Relaxed structures: Cu2GaBS4

In Cu2GaBS4, every Cu atom was replaced by Li or Au. Each began in the structure of Cu2GaBS4, and the atoms and the lattice relaxed within its symmetry.

Cu2GaBS4 (I-4), relaxed in PBEsol+D3(BJ) (VASP):
{"group": "I-4", "cell": {"a": 5.046, "c": 9.751}, "sites": [["B", "2c", 0, 0.5, 0.25], ["Cu", "2a", 0, 0, 0], ["Cu", "2d", 0, 0.5, 0.75], ["Ga", "2b", 0, 0, 0.5], ["S", "8g", 0.218, 0.2746, 0.1378]]}

Cu2GaBS4 (I-4), relaxed in r2SCAN+D4 (our DFT code):
{"group": "I-4", "cell": {"a": 5.116, "c": 9.815}, "sites": [["B", "2c", 0, 0.5, 0.25], ["Cu", "2a", 0, 0, 0], ["Cu", "2d", 0, 0.5, 0.75], ["Ga", "2b", 0, 0, 0.5], ["S", "8g", 0.2185, 0.2773, 0.1373]]}

Li2GaBS4 (I-4), relaxed in PBEsol+D3(BJ) (VASP):
{"group": "I-4", "cell": {"a": 5.395, "c": 9.089}, "sites": [["B", "2c", 0, 0.5, 0.25], ["Ga", "2b", 0, 0, 0.5], ["Li", "2a", 0, 0, 0], ["Li", "2d", 0, 0.5, 0.75], ["S", "8g", 0.2071, 0.7161, 0.3639]]}

Au2GaBS4 (I-4), unstable to distortion according to a learned potential, relaxed in PBEsol (our DFT code):
{"group": "I-4", "cell": {"a": 5.405, "c": 9.895}, "sites": [["Au", "2a", 0, 0, 0], ["Au", "2d", 0, 0.5, 0.75], ["B", "2c", 0, 0.5, 0.25], ["Ga", "2b", 0, 0, 0.5], ["S", "8g", 0.196, 0.7188, 0.3613]]}

Au2GaBS4 (I-4), unstable to distortion according to a learned potential, relaxed in PBEsol+D3(BJ) (VASP):
{"group": "I-4", "cell": {"a": 5.36, "c": 9.778}, "sites": [["Au", "2a", 0, 0, 0], ["Au", "2d", 0, 0.5, 0.75], ["B", "2c", 0, 0.5, 0.25], ["Ga", "2b", 0, 0, 0.5], ["S", "8g", 0.196, 0.7193, 0.3615]]}

Au2GaBS4 (I-4), unstable to distortion according to a learned potential, relaxed in r2SCAN+D4 (our DFT code):
{"group": "I-4", "cell": {"a": 5.464, "c": 9.794}, "sites": [["Au", "2a", 0, 0, 0], ["Au", "2d", 0, 0.5, 0.75], ["B", "2c", 0, 0.5, 0.25], ["Ga", "2b", 0, 0, 0.5], ["S", "8g", 0.1916, 0.7198, 0.3622]]}
